Relaxed structures: BPO4

Hydrostatic pressure was applied to BPO4. The atoms and the lattice relaxed at each pressure.

BPO4 (I-4), relaxed in rVV10 (VASP):
{"group": "I-4", "cell": {"a": 4.359, "c": 6.715}, "sites": [["B", "2d", 0, 0.5, 0.75], ["O", "8g", 0.1444, 0.7409, 0.8731], ["P", "2a", 0, 0, 0]]}

BPO4 (I-4), at 4 GPa, relaxed in PBEsol (Quantum ESPRESSO):
{"group": "I-4", "cell": {"a": 4.238, "c": 6.651}, "sites": [["B", "2d", 0, 0.5, 0.75], ["O", "8g", 0.1556, 0.7398, 0.8729], ["P", "2a", 0, 0, 0]]}

BPO4 (I-4), at 4 GPa, relaxed in rVV10 (VASP):
{"group": "I-4", "cell": {"a": 4.232, "c": 6.707}, "sites": [["B", "2d", 0, 0.5, 0.75], ["O", "8g", 0.1591, 0.7401, 0.873], ["P", "2a", 0, 0, 0]]}

BPO4 (I-4), at 8 GPa, relaxed in PBEsol (Quantum ESPRESSO):
{"group": "I-4", "cell": {"a": 4.122, "c": 6.651}, "sites": [["B", "2d", 0, 0.5, 0.75], ["O", "8g", 0.1688, 0.7391, 0.8728], ["P", "2a", 0, 0, 0]]}

BPO4 (I-4), at 8 GPa, relaxed in rVV10 (VASP):
{"group": "I-4", "cell": {"a": 4.121, "c": 6.718}, "sites": [["B", "2d", 0, 0.5, 0.75], ["O", "8g", 0.1711, 0.7395, 0.8728], ["P", "2a", 0, 0, 0]]}

BPO4 (I-4), at 16 GPa, relaxed in PBEsol (Quantum ESPRESSO):
{"group": "I-4", "cell": {"a": 3.935, "c": 6.699}, "sites": [["B", "2d", 0, 0.5, 0.75], ["O", "8g", 0.1887, 0.7382, 0.8725], ["P", "2a", 0, 0, 0]]}

BPO4 (I-4), at 16 GPa, relaxed in rVV10 (VASP):
{"group": "I-4", "cell": {"a": 3.941, "c": 6.777}, "sites": [["B", "2d", 0, 0.5, 0.75], ["O", "8g", 0.1893, 0.7388, 0.8725], ["P", "2a", 0, 0, 0]]}

BPO4 (I-4), at 16 GPa, relaxed in r2SCAN (VASP):
{"group": "I-4", "cell": {"a": 3.944, "c": 6.693}, "sites": [["B", "2d", 0, 0.5, 0.75], ["O", "8g", 0.1836, 0.7398, 0.8728], ["P", "2a", 0, 0, 0]]}
